Relaxed structures: Cd2SeTe

Biaxial strain was applied to Cd2SeTe in the (0001) plane. Positive strain is tensile. Indices refer to the conventional cell of the ordered crystal (R3m). On the cubic axes of the simpler crystal in which Se and Te aren't told apart, (0001) is of the type {111}. The atoms and the rest of the lattice relaxed, so that the only stress is the imposed one.

Cd2SeTe (R3m), -2.4% biaxial strain in the (0001) plane, relaxed in PBE:
{"group": "R3m", "cell": {"a": 4.424, "c": 22.63}, "sites": [["Cd", "3a", 0, 0, 0.0065], ["Cd", "3a", 0, 0, 0.4965], ["Se", "3a", 0, 0, 0.1245], ["Te", "3a", 0, 0, 0.6226]]}

Cd2SeTe (R3m), -1.2% biaxial strain in the (0001) plane, relaxed in PBE:
{"group": "R3m", "cell": {"a": 4.479, "c": 22.412}, "sites": [["Cd", "3a", 0, 0, 0.0058], ["Cd", "3a", 0, 0, 0.4958], ["Se", "3a", 0, 0, 0.1251], ["Te", "3a", 0, 0, 0.6233]]}

Cd2SeTe (R3m), +1.2% biaxial strain in the (0001) plane, relaxed in PBE:
{"group": "R3m", "cell": {"a": 4.587, "c": 21.992}, "sites": [["Cd", "3a", 0, 0, 0.0044], ["Cd", "3a", 0, 0, 0.4945], ["Se", "3a", 0, 0, 0.1263], ["Te", "3a", 0, 0, 0.6248]]}

Cd2SeTe (R3m), +2.4% biaxial strain in the (0001) plane, relaxed in PBE:
{"group": "R3m", "cell": {"a": 4.642, "c": 21.793}, "sites": [["Cd", "3a", 0, 0, 0.0037], ["Cd", "3a", 0, 0, 0.494], ["Se", "3a", 0, 0, 0.1269], ["Te", "3a", 0, 0, 0.6254]]}

Cd2SeTe (R3m), +2.4% biaxial strain in the (0001) plane, other dimensions held, relaxed in PBE:
{"group": "R3m", "cell": {"a": 4.642, "c": 22.2}, "sites": [["Cd", "3a", 0, 0, 0.0042], ["Cd", "3a", 0, 0, 0.4947], ["Se", "3a", 0, 0, 0.1261], ["Te", "3a", 0, 0, 0.6249]]}
